Hexagonal TiNi6Ge6 from first principles

TiNi6Ge6 was modelled from TiCo6Ge6 (P6/mmm) by replacing Co by Ni.

Method
The geometry is from r2SCAN (our DFT code, 500 eV cutoff) under symmetry constraints. Single-point runs followed with the hybrid HSE06 (our DFT code). Values from PBEsol (our DFT code) follow a separate relaxation.

Computing times, on virtual CPUs of a shared Intel Xeon server
Method | k-points | One run
r2SCAN (our DFT code) | 7×7×4 | 2.9 min on 2 CPUs
r2SCAN (VASP) | 7×7×4 | not given
PBEsol (our DFT code) | 7×7×4 | 2.4 min on 2 CPUs
r2SCAN+rVV10 (our DFT code) | 7×7×4 | 5.2 min on 1 CPU
HSE06 (our DFT code) | 7×7×4 | 7.4 min on 16 CPUs
HISS (our DFT code) | 7×7×4 | 4 min on 16 CPUs
PBEsol+DMFT (w2dynamics) | 8×8×4 | not given
One run is the wall time to compute the 13-atom cell from scratch, at fixed geometry with those k-points, plus any analysis of its bands, orbitals and charges, which differs between methods. DMFT's k-points and times are for primitive cells, which can have fewer atoms, and one run covers its bands and all the iterations of its loop.

r2SCAN tends to overstate a metal's moments. HSE06 tends to make a metal's bands too wide and its moments too large, so a GGA is often nearer to measurement. The density of states is a broadened average over interpolated bands, and can be 20% or more from the value at the Fermi level itself. Bulk TiNi6Ge6 was computed with parallel spins. At its relaxed geometry under PBEsol, one antiparallel start ends within 15 meV per magnetic atom, so the true order is left open. That test may not hold for r2SCAN, which finds much larger moments.

Properties
Formation energy (eV/atom): r2SCAN gives −0.296, PBEsol gives −0.407
Spin moment per atom (μB): r2SCAN gives 0.10, HSE06 gives 0.25, PBEsol gives 0.05
Volume per atom (Å³): r2SCAN gives 12.95, PBEsol gives 12.81
Bulk modulus (GPa): PBEsol gives 171
Density of states within 0.4 eV of E_F (states/eV per atom): r2SCAN gives 0.56, HSE06 gives 0.17, PBEsol gives 0.64

It has no band gap in r2SCAN. It has none in HSE06 or HISS either. Dynamical mean-field theory (PBEsol+DMFT in w2dynamics; U = 8.5 eV and J = 0.93 eV on Ni d; U = 3.7 eV and J = 0.57 eV on Ti d) describes the paramagnet at 600 K. Such results depend on U and J. The paramagnet is a Fermi liquid. It has a mass enhancement of 1.3 and no large unscreened d moment.

Stability
At 0 K, the machine-learned potential PET-OMat-S finds it unstable, with imaginary vibration at the zone centre (down to 60i cm⁻¹).

Structure
The crystal is hexagonal, P6/mmm (No. 191), with a = 5.029 Å, c = 7.688 Å. Its sites are Ti 1a (0, 0, 0); Ni 6i (0, 1/2, 0.250); Ge 2c (1/3, 2/3, 0), 2d (1/3, 2/3, 1/2), 2e (0, 0, 0.336).